Relaxed structures: HfZrCN

One point defect at a time was put into HfZrCN: N vacancy; C-on-N antisite; Hf vacancy. The perfect cell has 36 atoms. Its lattice was held, and the atoms relaxed.

HfZrCN (P3m1), relaxed in r2SCAN (VASP):
{"group": "P3m1", "cell": {"a": 3.205, "c": 5.529}, "sites": [["C", "1a", 0, 0, 0.4969], ["Hf", "1b", "1/3", "2/3", 0.2536], ["N", "1a", 0, 0, 0.005], ["Zr", "1c", "2/3", "1/3", 0.7445]]}

A neutral N vacancy in HfZrCN (P3m1), 36-atom cell, relaxed in r2SCAN (VASP):
{"group": "R3m", "cell": {"a": 9.616, "c": 16.587}, "sites": [["C", "3a", 0, 0, 0.1613], ["C", "3a", 0, 0, 0.5011], ["C", "3a", 0, 0, 0.8426], ["C", "18c", 0.0004, 0.3335, 0.8343], ["Hf", "9b", 0.1046, 0.5523, 0.5797], ["Hf", "9b", 0.1103, 0.5551, 0.2495], ["Hf", "9b", 0.1109, 0.2218, 0.2494], ["N", "3a", 0, 0, 0.3293], ["N", "3a", 0, 0, 0.667], ["N", "18c", 0.0003, 0.3334, 0.3316], ["Zr", "9b", 0.2194, 0.4388, 0.7541], ["Zr", "9b", 0.2218, 0.4437, 0.0845], ["Zr", "9b", 0.2219, 0.111, 0.751]]}

A neutral C-on-N antisite in HfZrCN (P3m1), 36-atom cell, relaxed in r2SCAN (VASP):
{"group": "R3m", "cell": {"a": 9.616, "c": 16.587}, "sites": [["C", "3a", 0, 0, 0.1681], ["C", "3a", 0, 0, 0.501], ["C", "3a", 0, 0, 0.8341], ["C", "3a", 0, 0, 0.9983], ["C", "18c", 0.0018, 0.3351, 0.1677], ["Hf", "9b", 0.1093, 0.5547, 0.5834], ["Hf", "9b", 0.1108, 0.2216, 0.5822], ["Hf", "9b", 0.1109, 0.5555, 0.9147], ["N", "3a", 0, 0, 0.3325], ["N", "3a", 0, 0, 0.6644], ["N", "18c", 0.0002, 0.335, 0.9983], ["Zr", "9b", 0.2215, 0.443, 0.7504], ["Zr", "9b", 0.2216, 0.1108, 0.4185], ["Zr", "9b", 0.2221, 0.4443, 0.4194]]}

A neutral C-on-N antisite in HfZrCN (P3m1), 36-atom cell, relaxed in PBEsol (VASP):
{"group": "R3m", "cell": {"a": 9.562, "c": 16.44}, "sites": [["C", "3a", 0, 0, 0.1672], ["C", "3a", 0, 0, 0.5009], ["C", "3a", 0, 0, 0.8349], ["C", "3a", 0, 0, 0.9985], ["C", "18c", 0, 0.3316, 0.5009], ["Hf", "9b", 0.1087, 0.5543, 0.5835], ["Hf", "9b", 0.1108, 0.2216, 0.5825], ["Hf", "9b", 0.1109, 0.5555, 0.915], ["N", "3a", 0, 0, 0.3323], ["N", "3a", 0, 0, 0.6649], ["N", "18c", 0.0002, 0.3349, 0.9985], ["Zr", "9b", 0.2212, 0.4424, 0.7502], ["Zr", "9b", 0.2216, 0.1108, 0.4181], ["Zr", "9b", 0.2222, 0.4443, 0.419]]}

A neutral Hf vacancy in HfZrCN (P3m1), 36-atom cell, relaxed in r2SCAN (VASP):
{"group": "R3m", "cell": {"a": 9.616, "c": 16.587}, "sites": [["C", "9b", 0.2161, 0.4321, 0.6088], ["C", "9b", 0.2216, 0.4433, 0.9465], ["C", "9b", 0.222, 0.111, 0.6113], ["Hf", "3a", 0, 0, 0.3591], ["Hf", "3a", 0, 0, 0.6918], ["Hf", "18c", 0.0069, 0.3359, 0.6941], ["N", "9b", 0.2129, 0.4257, 0.7806], ["N", "9b", 0.2194, 0.4387, 0.1084], ["N", "9b", 0.2219, 0.1109, 0.7749], ["Zr", "9b", 0.109, 0.218, 0.8648], ["Zr", "9b", 0.1097, 0.2194, 0.529], ["Zr", "9b", 0.1106, 0.2212, 0.1949]]}

A neutral Hf vacancy in HfZrCN (P3m1), 36-atom cell, relaxed in PBEsol (VASP):
{"group": "R3m", "cell": {"a": 9.562, "c": 16.44}, "sites": [["C", "9b", 0.2172, 0.4344, 0.9427], ["C", "9b", 0.2216, 0.4432, 0.2795], ["C", "9b", 0.2219, 0.111, 0.9447], ["Hf", "3a", 0, 0, 0.0258], ["Hf", "3a", 0, 0, 0.6929], ["Hf", "18c", 0.0064, 0.3359, 0.0276], ["N", "9b", 0.2143, 0.4286, 0.1135], ["N", "9b", 0.2199, 0.4399, 0.4419], ["N", "9b", 0.2221, 0.4443, 0.7755], ["Zr", "9b", 0.109, 0.2181, 0.1977], ["Zr", "9b", 0.1099, 0.2197, 0.862], ["Zr", "9b", 0.1105, 0.2211, 0.5277]]}
